Relaxed structures: MgHg2Be2Se5

In MgHg2Be2Se5, every Se atom was replaced by S or Te. Each began in the structure of MgHg2Be2Se5, and the atoms and the lattice relaxed within its symmetry.

MgHg2Be2Se5 (I-4m2), relaxed in PBEsol (VASP):
{"group": "I-4m2", "cell": {"a": 3.959, "c": 29.476}, "sites": [["Be", "4e", 0, 0, 0.2902], ["Hg", "4e", 0, 0, 0.1124], ["Mg", "2b", 0, 0, 0.5], ["Se", "2c", 0, 0.5, 0.25], ["Se", "4f", 0, 0.5, 0.0537], ["Se", "4f", 0, 0.5, 0.6713]]}

MgHg2Be2Se5 (I-4m2), relaxed in r2SCAN (VASP):
{"group": "I-4m2", "cell": {"a": 3.978, "c": 29.686}, "sites": [["Be", "4e", 0, 0, 0.2904], ["Hg", "4e", 0, 0, 0.1118], ["Mg", "2b", 0, 0, 0.5], ["Se", "2c", 0, 0.5, 0.25], ["Se", "4f", 0, 0.5, 0.0528], ["Se", "4f", 0, 0.5, 0.6709]]}

MgHg2Be2S5 (I-4m2), relaxed in PBEsol (VASP):
{"group": "I-4m2", "cell": {"a": 3.752, "c": 28.185}, "sites": [["Be", "4e", 0, 0, 0.2894], ["Hg", "4e", 0, 0, 0.1132], ["Mg", "2b", 0, 0, 0.5], ["S", "2c", 0, 0.5, 0.25], ["S", "4f", 0, 0.5, 0.0535], ["S", "4f", 0, 0.5, 0.673]]}

MgHg2Be2S5 (I-4m2), relaxed in r2SCAN (VASP):
{"group": "I-4m2", "cell": {"a": 3.771, "c": 28.422}, "sites": [["Be", "4e", 0, 0, 0.2895], ["Hg", "4e", 0, 0, 0.1126], ["Mg", "2b", 0, 0, 0.5], ["S", "2c", 0, 0.5, 0.25], ["S", "4f", 0, 0.5, 0.0526], ["S", "4f", 0, 0.5, 0.6726]]}

MgHg2Be2Te5 (I-4m2), relaxed in PBEsol (VASP):
{"group": "I-4m2", "cell": {"a": 4.292, "c": 31.416}, "sites": [["Be", "4e", 0, 0, 0.2917], ["Hg", "4e", 0, 0, 0.1115], ["Mg", "2b", 0, 0, 0.5], ["Te", "2c", 0, 0.5, 0.25], ["Te", "4f", 0, 0.5, 0.0548], ["Te", "4f", 0, 0.5, 0.6682]]}

MgHg2Be2Te5 (I-4m2), relaxed in r2SCAN (VASP):
{"group": "I-4m2", "cell": {"a": 4.325, "c": 31.678}, "sites": [["Be", "4e", 0, 0, 0.292], ["Hg", "4e", 0, 0, 0.1108], ["Mg", "2b", 0, 0, 0.5], ["Te", "2c", 0, 0.5, 0.25], ["Te", "4f", 0, 0.5, 0.054], ["Te", "4f", 0, 0.5, 0.6677]]}

MgHg2Be2S5 (I-4m2), held on the lattice of MgHg2Be2Se5, relaxed in HSE06 (VASP):
{"group": "I-4m2", "cell": {"a": 3.974, "c": 29.594}, "sites": [["Be", "4e", 0, 0, 0.2899], ["Hg", "4e", 0, 0, 0.1121], ["Mg", "2b", 0, 0, 0.5], ["S", "2c", 0, 0.5, 0.25], ["S", "4f", 0, 0.5, 0.0531], ["S", "4f", 0, 0.5, 0.6713]]}

MgHg2Be2S5 (I-4m2), held on the lattice of MgHg2Be2Se5, relaxed in PBEsol (VASP):
{"group": "I-4m2", "cell": {"a": 3.959, "c": 29.475}, "sites": [["Be", "4e", 0, 0, 0.2899], ["Hg", "4e", 0, 0, 0.1125], ["Mg", "2b", 0, 0, 0.5], ["S", "2c", 0, 0.5, 0.25], ["S", "4f", 0, 0.5, 0.0537], ["S", "4f", 0, 0.5, 0.6716]]}

MgHg2Be2S5 (I-4m2), held on the lattice of MgHg2Be2Se5, relaxed in r2SCAN (VASP):
{"group": "I-4m2", "cell": {"a": 3.978, "c": 29.686}, "sites": [["Be", "4e", 0, 0, 0.2899], ["Hg", "4e", 0, 0, 0.112], ["Mg", "2b", 0, 0, 0.5], ["S", "2c", 0, 0.5, 0.25], ["S", "4f", 0, 0.5, 0.0526], ["S", "4f", 0, 0.5, 0.6716]]}
